Relaxed structures: Ge2SSe

In Ge2SSe, every Ge atom was replaced by Cd, Sn or Pb. Each began in the structure of Ge2SSe, and the atoms and the lattice relaxed within its symmetry.

Cd2SSe (R-3m), relaxed in PBEsol (GPAW):
{"group": "R-3m", "cell": {"a": 3.89, "c": 19.109}, "sites": [["Cd", "6c", 0, 0, 0.2467], ["S", "3b", 0, 0, 0.5], ["Se", "3a", 0, 0, 0]]}

Sn2SSe (R-3m), held on the lattice of Ge2SSe, relaxed in PBEsol (GPAW):
{"group": "R-3m", "cell": {"a": 3.852, "c": 18.84}, "sites": [["S", "3b", 0, 0, 0.5], ["Se", "3a", 0, 0, 0], ["Sn", "6c", 0, 0, 0.2459]]}
